In3Mn2FeO9 (Cmc21)

The starting structure is that of InMnO3 (Cmc21), with the Mn on one of its sites replaced by Fe.

Method
VASP relaxed the atoms and the lattice in PBE+U, with PBE PAW potentials (O, Mn_pv, Fe_pv, In_d), a 520 eV cutoff, Gaussian smearing of 0.05 eV, U = 3.9 eV on Mn d, U = 5.3 eV on Fe d and 5×5×2 k-points along the computed cell's own vectors. r2SCAN was run once at that geometry, with no U, from the same starting spins. The spins are collinear and spin–orbit coupling is left out, so no moment has an orbital part. An atom's moment is the part within a sphere round it, so the atoms' moments needn't add up to the cell's. In a test, such moments on V to Ni lay typically 0.2 to 0.4 μB from measured ordered moments. In a test, a search of spin orders like the one below ended with antiparallel spins for three in four known antiferromagnets, and with parallel ones for seven in eight ferromagnets.

Computing times, on virtual CPUs of a shared server
Method | k-points | Work | Runs | Total CPU time
PBE+U (VASP) | 5×5×2 | 1 cell of 30 atoms, relaxed | 13 | 13 h
r2SCAN (VASP) | 5×5×2 | 1 cell of 30 atoms, fixed geometry | 1 | 2.5 h
A total includes any relaxation, mostly from another method's geometry, and further runs for band edges, spin states, other properties or references, whose cells and meshes can differ.

The relaxed crystal lies within 0.1 Å of the higher symmetry Cmcm. In a test of crystals so near a higher symmetry, about one in twenty had stopped over 1 meV per atom short of its minimum. The PBE+U formation energy is against the pure elements, each relaxed by the same method but with no U on Mn or Fe. It includes the fitted corrections of Wang et al. (2021) that the Materials Project uses: −0.687 eV for each O, −1.668 eV for each Mn and −2.256 eV for each Fe. In a test on known compounds, such values lay typically 0.05 eV per atom from measured enthalpies, and over 0.18 in one case of ten. It doesn't show whether the crystal is stable against other compounds.

Structure
The crystal is orthorhombic (Cmc21). Its 30-atom cell in extended XYZ format, in Å:
30
Lattice="5.1352 -2.963 0 5.1352 2.963 0 0 0 12.0157" pbc="T T T"
O 5.135 -0.012 6.123
O 5.135 0.012 0.116
O 8.606 0.015 6.081
O 1.664 0.015 6.081
O 1.664 -0.015 0.073
O 8.606 -0.015 0.073
O 5.135 -1.932 4.058
O 3.407 0.967 4.147
O 6.863 0.967 4.147
O 5.135 1.932 10.066
O 6.863 -0.967 10.155
O 3.407 -0.967 10.155
O 5.135 1.959 2.125
O 6.883 -0.978 2.035
O 3.387 -0.978 2.035
O 5.135 -1.959 8.133
O 3.387 0.978 8.043
O 6.883 0.978 8.043
Mn 3.402 0.971 6.095
Mn 6.868 0.971 6.095
Mn 6.868 -0.971 0.087
Mn 3.402 -0.971 0.087
Fe 5.135 1.957 0.087
Fe 5.135 -1.957 6.095
In 5.135 0 3.063
In 5.135 0 9.071
In 8.573 0.001 3.105
In 1.698 0.001 3.105
In 1.698 -0.001 9.113
In 8.573 -0.001 9.113

Spin moments in μB, in the same order of atoms:
PBE+U: −0.08 0.08 −0.08 −0.08 0.08 0.08 −0.05 −0.04 −0.04 0.05 0.04 0.04 0.05 0.04 0.04 −0.05 −0.04 −0.04 3.81 3.81 −3.81 −3.81 4.20 −4.20 0.00 0.00 0.00 0.00 0.00 0.00
r2SCAN: −0.07 0.07 −0.08 −0.08 0.08 0.08 −0.06 −0.02 −0.02 0.06 0.02 0.02 0.06 0.02 0.02 −0.06 −0.02 −0.02 3.64 3.64 −3.64 −3.64 3.97 −3.97 0.00 0.00 0.00 0.00 0.00 0.00

Results
Property | Method and value
Net spin moment of the 30-atom cell | PBE+U gives 0.00 μB, r2SCAN gives 0.00 μB
Formation energy | PBE+U gives −1.945 eV/atom
Volume | PBE+U gives 12.19 Å³ per atom

In PBE+U the state given has antiparallel spins that cancel, and a gap at the computed k-points. Its spins started with sizes of 5 μB on Mn and 5 μB on Fe. The crystal was first relaxed from a start with parallel spins, and two other patterns of signs were then tried at that geometry. The lower lay 86 meV per atom of Fe or Mn below the first state, so it was relaxed in its turn and is the one given. The first had parallel spins, with a net moment of 26.00 μB for this cell. An order that wasn't tried may lie lower. The relaxation kept the symmetry of the atoms and their starting spins. Any distortions of under 0.02 Å were then averaged out.